Computed properties of HgClI (P-4m2)

The starting structure is that of HgI2 (P4_2/nmc), with half of the I replaced by Cl in one ordered arrangement.

Quantum ESPRESSO relaxed the cell in PBE+D3(BJ), with PseudoDojo 0.4.1 norm-conserving PBE pseudopotentials, cutoffs of 80 Ry for the orbitals and 320 Ry for the density, and Gaussian smearing of 0.02 eV. That geometry also served for G0W0@PBE (ABINIT). A copy was also relaxed with the machine-learned potential SevenNet-l3i5+D3(BJ).

Computing times, on virtual CPUs of a shared server
Method | k-points | One run
PBE+D3(BJ) (Quantum ESPRESSO) | 6×6×2 | 2.6 min on 2 CPUs
TPSS (VASP) | 6×6×2 | not given
HSE06@PBE (GPAW) | 3×3×1 | not given
G0W0@PBE (ABINIT) | 3×3×1 | not given
SevenNet-l3i5+D3(BJ) | n/a | under 1 s on 1 CPU
One run is the wall time to compute the 6-atom cell from scratch, at fixed geometry with those k-points, plus any analysis of its bands, orbitals and charges, which differs between methods.

A machine-learned potential finds that this structure, once disturbed, distorts and gains at least 12 meV per atom. The G0W0@PBE gap is rough, as its k-mesh is coarse. Spin-orbit coupling is left out of the properties listed below, though the crystal holds Hg and I. The formation energy's elemental references include the I2 molecule.

data_HgClI
_symmetry_space_group_name_H-M 'P-4m2'
_symmetry_Int_Tables_number 115
_cell_length_a 4.343
_cell_length_b 4.343
_cell_length_c 10.783
_cell_angle_alpha 90
_cell_angle_beta 90
_cell_angle_gamma 90
loop_
_atom_site_label
_atom_site_fract_x
_atom_site_fract_y
_atom_site_fract_z
Cl1 0.5 0 0.1239
I1 0 0.5 0.3328
Hg1 0 0 0.5
Hg2 0.5 0.5 0

Band gap (eV): PBE+D3(BJ) gives 0.74, G0W0@PBE gives 1.51
Formation energy (eV/atom): PBE+D3(BJ) gives −0.618, SevenNet-l3i5+D3(BJ) gives −0.606
Volume per atom (Å³): PBE+D3(BJ) gives 33.89, SevenNet-l3i5+D3(BJ) gives 35.64

In PBE+D3(BJ) the gap is direct; the valence edge is mainly I p; the conduction edge is mainly Hg s and Cl p. Local-orbital LDA in the program SIESTA disagrees on the volume per atom, giving 30.79 Å³.

At 0 K, SevenNet-l3i5+D3(BJ) finds a vibration that is very soft or unstable.